Computed properties of TiZnCu (P6/mmm)

This crystal was built from NbAu2 (P6/mmm) by replacing Nb by Ti, then making a 2 + 2 superlattice of Au and Cu (0001) planes, then replacing Au by Zn.

VASP relaxed the cell in r2SCAN, with PBE PAW potentials (Ti_sv, Cu, Zn), a 500 eV cutoff, Gaussian smearing of 0.1 eV. A copy was also relaxed with PBEsol (VASP) and the machine-learned potential PET-OMAD-S.

Computing times, on virtual CPUs of a shared Intel Xeon server
Method | k-points | One run
r2SCAN (VASP) | 8×8×3 | not given
r2SCAN (GPAW) | 8×8×3 | 7.9 min on 8 CPUs
PBEsol (VASP) | 8×8×3 | not given
TM (VASP) | 8×8×3 | not given
PET-OMAD-S | n/a | under 1 s on 1 CPU
One run is the wall time to compute the 12-atom cell from scratch, at fixed geometry with those k-points, plus any analysis of its bands, orbitals and charges, which differs between methods.

The density of states is a broadened average over interpolated bands, and can be 20% or more from the value at the Fermi level itself.

Property | r2SCAN | PBEsol | PET-OMAD-S
Formation energy (eV/atom) | −0.169 | −0.176 | −0.184
Volume per atom (Å³) | 13.86 | 13.57 | 13.53
Bulk modulus (GPa) | n/a | n/a | 122
Density of states within 0.4 eV of E_F (states/eV per atom) | 0.52 | 0.54 | n/a

It has no band gap in r2SCAN, and the states at the Fermi level are mainly Ti d.

At 0 K, PET-OMAD-S finds no imaginary vibration in a supercell of 48 atoms.

The crystal is hexagonal (P6/mmm). Its primitive cell in fractional coordinates:
a, b, c = 4.26, 4.26, 10.577 Å; α, β, γ = 90°, 90°, 120°
Ti 0 0 0.021
Ti 0 0 0.25
Ti 0 0 0.479
Ti 0 0 0.75
Cu 0.3333 0.6667 0.1304
Cu 0.3333 0.6667 0.3696
Cu 0.6667 0.3333 0.1304
Cu 0.6667 0.3333 0.3696
Zn 0.3333 0.6667 0.6184
Zn 0.3333 0.6667 0.8816
Zn 0.6667 0.3333 0.6184
Zn 0.6667 0.3333 0.8816